Relaxed structures: Ge2Ga2Te5

Biaxial strain was applied to Ge2Ga2Te5 in the (0001) plane. Positive strain is tensile. Indices refer to the conventional cell of the ordered crystal (P-3m1). The atoms and the rest of the lattice relaxed, so that the only stress is the imposed one.

Ge2Ga2Te5 (P-3m1), -2% biaxial strain in the (0001) plane, relaxed in rev-vdW-DF2 (VASP):
{"group": "P-3m1", "cell": {"a": 4.039, "c": 16.944}, "sites": [["Ga", "2c", 0, 0, 0.3261], ["Ge", "2d", "1/3", "2/3", 0.8918], ["Te", "1a", 0, 0, 0], ["Te", "2d", "1/3", "2/3", 0.208], ["Te", "2d", "1/3", "2/3", 0.591]]}

Ge2Ga2Te5 (P-3m1), -1% biaxial strain in the (0001) plane, relaxed in rev-vdW-DF2 (VASP):
{"group": "P-3m1", "cell": {"a": 4.08, "c": 16.773}, "sites": [["Ga", "2c", 0, 0, 0.3261], ["Ge", "2d", "1/3", "2/3", 0.8921], ["Te", "1a", 0, 0, 0], ["Te", "2d", "1/3", "2/3", 0.2077], ["Te", "2d", "1/3", "2/3", 0.5911]]}

Ge2Ga2Te5 (P-3m1), +1% biaxial strain in the (0001) plane, relaxed in rev-vdW-DF2 (VASP):
{"group": "P-3m1", "cell": {"a": 4.163, "c": 16.402}, "sites": [["Ga", "2c", 0, 0, 0.3273], ["Ge", "2d", "1/3", "2/3", 0.8923], ["Te", "1a", 0, 0, 0], ["Te", "2d", "1/3", "2/3", 0.2079], ["Te", "2d", "1/3", "2/3", 0.5899]]}

Ge2Ga2Te5 (P-3m1), +2% biaxial strain in the (0001) plane, relaxed in rev-vdW-DF2 (VASP):
{"group": "P-3m1", "cell": {"a": 4.204, "c": 16.177}, "sites": [["Ga", "2c", 0, 0, 0.3287], ["Ge", "2d", "1/3", "2/3", 0.8921], ["Te", "1a", 0, 0, 0], ["Te", "2d", "1/3", "2/3", 0.2087], ["Te", "2d", "1/3", "2/3", 0.5881]]}

Ge2Ga2Te5 (P-3m1), +2% biaxial strain in the (0001) plane, other dimensions held, relaxed in rev-vdW-DF2 (VASP):
{"group": "P-3m1", "cell": {"a": 4.204, "c": 16.615}, "sites": [["Ga", "2c", 0, 0, 0.324], ["Ge", "2d", "1/3", "2/3", 0.8937], ["Te", "1a", 0, 0, 0], ["Te", "2d", "1/3", "2/3", 0.2049], ["Te", "2d", "1/3", "2/3", 0.5952]]}
